Relaxed structures: MgZnO2

In MgZnO2, one O atom in 16 (next to 4 Mg and 2 Zn) was replaced by N, Se or Br. All runs used one cell of 32 atoms, in which the atoms and the lattice relaxed.

MgZnO2 (P2/m), relaxed in r2SCAN+D3(BJ):
{"group": "P2/m", "cell": {"a": 5.164, "b": 2.986, "c": 9.893, "beta": 100.0}, "sites": [["Mg", "1b", 0, 0.5, 0], ["Mg", "1d", 0.5, 0, 0], ["Mg", "2n", 0.2504, 0.5, 0.7508], ["O", "2m", 0.1293, 0, 0.877], ["O", "2m", 0.3731, 0, 0.628], ["O", "2n", 0.1222, 0.5, 0.3731], ["O", "2n", 0.3773, 0.5, 0.1217], ["Zn", "1c", 0, 0, 0.5], ["Zn", "1h", 0.5, 0.5, 0.5], ["Zn", "2m", 0.2492, 0, 0.2477]]}

MgZnO2 (P2/m), relaxed in HSE06:
{"group": "P2/m", "cell": {"a": 5.188, "b": 3.0, "c": 9.942, "beta": 100.01}, "sites": [["Mg", "1b", 0, 0.5, 0], ["Mg", "1d", 0.5, 0, 0], ["Mg", "2n", 0.2504, 0.5, 0.7509], ["O", "2m", 0.1291, 0, 0.877], ["O", "2m", 0.3732, 0, 0.6281], ["O", "2n", 0.1221, 0.5, 0.3731], ["O", "2n", 0.3772, 0.5, 0.1217], ["Zn", "1c", 0, 0, 0.5], ["Zn", "1h", 0.5, 0.5, 0.5], ["Zn", "2m", 0.2492, 0, 0.2476]]}

N substituting for O (next to 4 Mg and 2 Zn) in MgZnO2 (P2/m), 1 in 16, spin-polarized, relaxed in r2SCAN:
32
Lattice="-5.1988 2.9982 -0.0223 5.1988 2.9982 0.0223 1.6909 -2.9982 -9.8028" pbc="T T T"
Mg 1.706 -1.499 -9.79
Mg -0.893 0.005 -9.804
Mg 4.306 -0.005 -9.781
O 0.824 0.008 -8.584
O -1.746 1.499 -8.608
O 3.462 1.499 -8.597
O 0.824 2.99 -8.584
Mg -0.029 -1.499 -7.364
Zn -2.632 -0.002 -7.385
Zn 2.567 0.002 -7.363
Mg -0.028 1.499 -7.359
O -0.88 -0.001 -6.156
O 1.692 1.499 -6.159
O 1.677 -1.499 -6.134
O 4.319 0.001 -6.134
Zn 0.835 0 -4.908
Zn -1.766 1.499 -4.909
Zn 3.429 1.499 -4.89
Zn 0.835 2.998 -4.908
O 2.533 0.009 -3.682
O 0.001 1.499 -3.685
O 2.533 2.989 -3.682
O -0.056 4.497 -3.607
Mg 1.717 4.497 -2.453
Zn -0.893 0.022 -2.413
Mg 1.723 1.499 -2.44
Zn -0.893 2.976 -2.413
N -1.701 1.499 -1.282
O -4.295 2.995 -1.221
O 0.904 3.001 -1.199
O -1.747 4.497 -1.202
Mg 0.018 4.497 0

N substituting for O (next to 4 Mg and 2 Zn) in MgZnO2 (P2/m), 1 in 16, spin-polarized, relaxed in PBEsol:
32
Lattice="-5.2045 2.9998 -0.0232 5.2045 2.9998 0.0232 1.691 -2.9998 -9.8047" pbc="T T T"
Mg 1.707 -1.5 -9.795
Mg -0.895 -0.001 -9.809
Mg 4.309 0.001 -9.786
O 0.823 0.007 -8.585
O -1.751 1.5 -8.605
O 3.461 1.5 -8.594
O 0.823 2.993 -8.585
Mg -0.031 -1.5 -7.361
Zn -2.635 -0.002 -7.39
Zn 2.569 0.002 -7.366
Mg -0.029 1.5 -7.357
O -0.881 -0.002 -6.152
O 1.699 1.5 -6.162
O 1.68 -1.5 -6.13
O 4.323 0.002 -6.129
Zn 0.835 0 -4.909
Zn -1.768 1.5 -4.909
Zn 3.432 1.5 -4.89
Zn 0.835 3 -4.909
O 2.532 0.007 -3.688
O 0.005 1.5 -3.697
O 2.532 2.993 -3.688
O -0.069 4.5 -3.599
Mg 1.718 4.5 -2.454
Zn -0.895 0.028 -2.408
Mg 1.726 1.5 -2.444
Zn -0.895 2.972 -2.408
N -1.698 1.5 -1.29
O -4.298 2.997 -1.223
O 0.907 3.003 -1.2
O -1.749 4.5 -1.203
Mg 0.016 4.5 -0.001

N substituting for O (next to 4 Mg and 2 Zn) in MgZnO2 (P2/m), 1 in 16, spin-polarized, relaxed in r2SCAN+D3(BJ):
32
Lattice="-5.1753 2.9859 -0.0207 5.1753 2.9859 0.0207 1.6862 -2.9859 -9.7599" pbc="T T T"
Mg -0.886 0.004 -9.761
Mg 1.702 -1.493 -9.748
Mg 4.289 -0.004 -9.74
O -1.735 1.493 -8.571
O 3.448 1.493 -8.561
O 0.823 0.008 -8.547
O 0.823 2.978 -8.547
Zn -2.617 -0.003 -7.353
Mg -0.026 -1.493 -7.332
Zn 2.559 0.003 -7.332
Mg -0.025 1.493 -7.328
O 1.673 -1.493 -6.108
O -0.873 -0.001 -6.13
O 4.302 0.001 -6.109
O 1.686 1.493 -6.13
Zn 0.831 0 -4.885
Zn -1.757 1.493 -4.888
Zn 3.415 1.493 -4.869
Zn 0.831 2.986 -4.885
O 2.525 0.008 -3.664
O 0.002 1.493 -3.667
O 2.525 2.977 -3.664
O -0.053 4.479 -3.593
Zn -0.889 0.024 -2.4
Mg 1.716 1.493 -2.429
Zn -0.889 2.962 -2.4
Mg 1.709 4.479 -2.441
N -1.696 1.493 -1.272
O -4.276 2.983 -1.215
O 0.899 2.989 -1.194
O -1.738 4.479 -1.196
Mg 0.018 4.479 -0.001

Se substituting for O (next to 4 Mg and 2 Zn) in MgZnO2 (P2/m), 1 in 16, relaxed in r2SCAN:
32
Lattice="-5.3561 3.0545 -0.0738 5.3522 3.0478 0.0735 1.6481 -3.0518 -10.0022" pbc="T T T"
Mg -1.061 0.076 -9.893
Mg 1.834 -1.528 -9.804
Mg 4.289 -0.089 -9.826
O 0.776 0.008 -8.687
O -1.865 1.528 -8.692
O 3.491 1.519 -8.657
O 0.78 3.041 -8.683
Zn 2.551 0.031 -7.473
Mg -0.09 1.525 -7.468
Zn 2.554 3.026 -7.451
Mg 5.244 1.52 -7.424
O -1.009 -0.016 -6.282
O 1.664 1.53 -6.309
O 1.645 -1.517 -6.222
O 4.364 0.007 -6.197
Zn 0.834 0.011 -5.073
Zn 3.364 1.519 -5.081
Zn -1.888 1.552 -5.048
Zn 0.783 3.024 -5.022
O 0.001 1.459 -3.932
O 2.547 0.04 -3.779
O 2.515 3.004 -3.793
O -0.047 4.546 -3.717
Zn 4.346 2.98 -2.808
Zn -1.128 3.343 -2.617
Mg 1.566 4.585 -2.481
Mg 1.606 1.546 -2.402
Se -1.619 1.504 -1.386
O -4.339 3.049 -1.171
O 0.995 3.07 -1.097
O -1.834 4.578 -1.141
Mg 0.004 4.591 -0.008

Se substituting for O (next to 4 Mg and 2 Zn) in MgZnO2 (P2/m), 1 in 16, relaxed in PBEsol:
32
Lattice="-5.3798 3.0474 -0.122 5.3747 3.0385 0.115 1.5726 -3.0329 -10.0401" pbc="T T T"
Mg -1.116 0.071 -9.951
Mg 1.789 -1.518 -9.821
Mg 4.255 -0.077 -9.848
O 0.722 0.002 -8.715
O -1.934 1.533 -8.726
O 3.466 1.519 -8.673
O 0.73 3.048 -8.715
Zn 2.502 0.042 -7.517
Mg -0.151 1.53 -7.508
Zn 2.508 3.027 -7.485
Mg 5.204 1.521 -7.418
O 1.616 1.533 -6.355
O -1.092 -0.011 -6.316
O 1.59 -1.505 -6.223
O 4.324 0.019 -6.185
Zn 0.796 0.002 -5.117
Zn 3.279 1.518 -5.116
Zn -1.959 1.569 -5.118
Zn 0.706 3.04 -5.045
O -0.027 1.434 -4.014
O 2.523 0.048 -3.776
O 2.454 2.99 -3.802
O -0.055 4.516 -3.702
Zn 4.285 2.982 -2.928
Zn -1.268 3.422 -2.62
Mg 1.56 4.573 -2.45
Mg 1.472 1.548 -2.423
Se -1.546 1.481 -1.457
O -4.308 3.041 -1.181
O 1.043 3.057 -1.059
O -1.794 4.559 -1.074
Mg 0.023 4.576 -0.007

Se substituting for O (next to 4 Mg and 2 Zn) in MgZnO2 (P2/m), 1 in 16, relaxed in HSE06:
32
Lattice="-5.3586 3.0571 -0.0736 5.3536 3.0485 0.0752 1.6481 -3.0567 -10.015" pbc="T T T"
Mg -1.064 0.077 -9.907
Mg 1.837 -1.53 -9.815
Mg 4.288 -0.094 -9.837
O 0.779 0.006 -8.697
O -1.866 1.526 -8.707
O 3.493 1.518 -8.666
O 0.782 3.04 -8.693
Zn 2.551 0.029 -7.485
Mg -0.089 1.524 -7.48
Zn 2.553 3.024 -7.463
Mg 5.245 1.518 -7.437
O -1.009 -0.018 -6.292
O 1.661 1.527 -6.314
O 1.646 -1.522 -6.232
O 4.365 0.004 -6.208
Zn 0.83 0.009 -5.077
Zn -1.89 1.55 -5.057
Zn 3.361 1.518 -5.09
Zn 0.782 3.024 -5.026
O -0.003 1.458 -3.93
O 2.55 0.037 -3.785
O 2.521 3 -3.794
O -0.044 4.548 -3.713
Zn 4.343 2.978 -2.801
Zn -1.138 3.342 -2.625
Mg 1.567 4.587 -2.479
Mg 1.597 1.548 -2.402
Se -1.62 1.507 -1.376
O -4.34 3.052 -1.173
O 0.998 3.071 -1.096
O -1.831 4.582 -1.144
Mg 0.003 4.594 -0.011
